Tetragonal Sr3Zr3Sn2C2 from first principles

The starting structure is that of Lu3SnC (Pm-3m), with Lu replaced by equal parts of Sr and Zr in one ordered arrangement.

We optimised the atoms and lattice with plane-wave PBEsol in GPAW, keeping the symmetry. For comparison we relaxed it with the machine-learned potential PET-MAD-S 1.6.

Computing times, on virtual CPUs of a shared server
Method | k-points | One run
PBEsol (GPAW) | 6×6×3 | 3.4 min on 2 CPUs
TPSS (VASP) | 6×6×3 | not given
PET-MAD-S 1.6 | n/a | under 1 s on 1 CPU
One run is the wall time to compute the 10-atom cell from scratch, at fixed geometry with those k-points, plus any analysis of its bands, orbitals and charges, which differs between methods.

A machine-learned potential finds that this structure, once disturbed, distorts and gains at least 41 meV per atom. The density of states is a broadened average over interpolated bands, and can be 20% or more from the value at the Fermi level itself. The formation energy's elemental references include diamond-cubic C.

data_Sr3Zr3Sn2C2
_symmetry_space_group_name_H-M 'P-4m2'
_symmetry_Int_Tables_number 115
_cell_length_a 4.827
_cell_length_b 4.827
_cell_length_c 9.746
_cell_angle_alpha 90
_cell_angle_beta 90
_cell_angle_gamma 90
loop_
_atom_site_label
_atom_site_fract_x
_atom_site_fract_y
_atom_site_fract_z
C1 0.5 0.5 0.2762
Sr1 0.5 0 0.2414
Sr2 0.5 0.5 0
Zr1 0 0.5 0.2772
Zr2 0.5 0.5 0.5
Sn1 0 0 0
Sn2 0 0 0.5

Property | Method and value
Formation energy (eV/atom) | PBEsol gives −0.203, PET-MAD-S 1.6 gives −0.291
Volume per atom (Å³) | PBEsol gives 22.71, PET-MAD-S 1.6 gives 23.53
Density of states at E_F (states/eV per atom) | PBEsol gives 0.57

It has no band gap in PBEsol, and the states at the Fermi level are mainly Zr d.

At 0 K, PET-MAD-S 1.6 finds it unstable, with imaginary vibration at the zone centre (down to 316i cm⁻¹).